Relaxed structures: InGaAl2N4

A uniaxial stress strained InGaAl2N4 along [1-100]. Positive strain is tensile. Indices refer to the conventional cell of the ordered crystal (P3m1). The atoms and the rest of the lattice relaxed, so that the only stress is the imposed one.

InGaAl2N4 (P3m1), -1% uniaxial strain along [1-100], relaxed in PBEsol (VASP):
{"group": "Cm", "cell": {"a": 5.527, "b": 3.234, "c": 10.586, "beta": 90.03}, "sites": [["Al", "2a", 0.1668, 0.5, 0.2615], ["Al", "2a", 0.167, 0.5, 0.7389], ["Ga", "2a", 0.3331, 0, 0.4991], ["In", "2a", 0.3323, 0, 0.998], ["N", "2a", 0.1681, 0.5, 0.5603], ["N", "2a", 0.1683, 0.5, 0.085], ["N", "2a", 0.3321, 0, 0.315], ["N", "2a", 0.3323, 0, 0.7922]]}

InGaAl2N4 (P3m1), -0.5% uniaxial strain along [1-100], relaxed in PBEsol (VASP):
{"group": "Cm", "cell": {"a": 5.555, "b": 3.229, "c": 10.577, "beta": 90.01}, "sites": [["Al", "2a", 0.1667, 0.5, 0.2616], ["Al", "2a", 0.1668, 0.5, 0.7389], ["Ga", "2a", 0.3332, 0, 0.4992], ["In", "2a", 0.3328, 0, 0.9982], ["N", "2a", 0.1674, 0.5, 0.5602], ["N", "2a", 0.1674, 0.5, 0.0849], ["N", "2a", 0.3327, 0, 0.3149], ["N", "2a", 0.3328, 0, 0.7921]]}

InGaAl2N4 (P3m1), +0.5% uniaxial strain along [1-100], relaxed in PBEsol (VASP):
{"group": "Cm", "cell": {"a": 5.611, "b": 3.218, "c": 10.558, "beta": 90.01}, "sites": [["Al", "2a", 0.3334, 0, 0.2617], ["Al", "2a", 0.3335, 0, 0.7391], ["Ga", "2a", 0.1665, 0.5, 0.4994], ["In", "2a", 0.1662, 0.5, 0.9986], ["N", "2a", 0.1661, 0.5, 0.3147], ["N", "2a", 0.1662, 0.5, 0.7919], ["N", "2a", 0.334, 0, 0.56], ["N", "2a", 0.3341, 0, 0.0846]]}

InGaAl2N4 (P3m1), +1% uniaxial strain along [1-100], relaxed in PBEsol (VASP):
{"group": "Cm", "cell": {"a": 5.639, "b": 3.213, "c": 10.548, "beta": 90.02}, "sites": [["Al", "2a", 0.3335, 0, 0.2618], ["Al", "2a", 0.3336, 0, 0.7392], ["Ga", "2a", 0.1664, 0.5, 0.4995], ["In", "2a", 0.1657, 0.5, 0.9988], ["N", "2a", 0.1655, 0.5, 0.3145], ["N", "2a", 0.1657, 0.5, 0.7919], ["N", "2a", 0.3347, 0, 0.5599], ["N", "2a", 0.3348, 0, 0.0844]]}

InGaAl2N4 (P3m1), +1% uniaxial strain along [1-100], other dimensions held, relaxed in PBEsol (VASP):
{"group": "Cm", "cell": {"a": 5.639, "b": 3.223, "c": 10.567, "beta": 90.0}, "sites": [["Al", "2a", 0.3335, 0, 0.7383], ["Al", "2a", 0.3335, 0, 0.2608], ["Ga", "2a", 0.1665, 0.5, 0.5005], ["In", "2a", 0.166, 0.5, 0.0011], ["N", "2a", 0.1658, 0.5, 0.6854], ["N", "2a", 0.1659, 0.5, 0.2081], ["N", "2a", 0.3343, 0, 0.4401], ["N", "2a", 0.3345, 0, 0.9156]]}
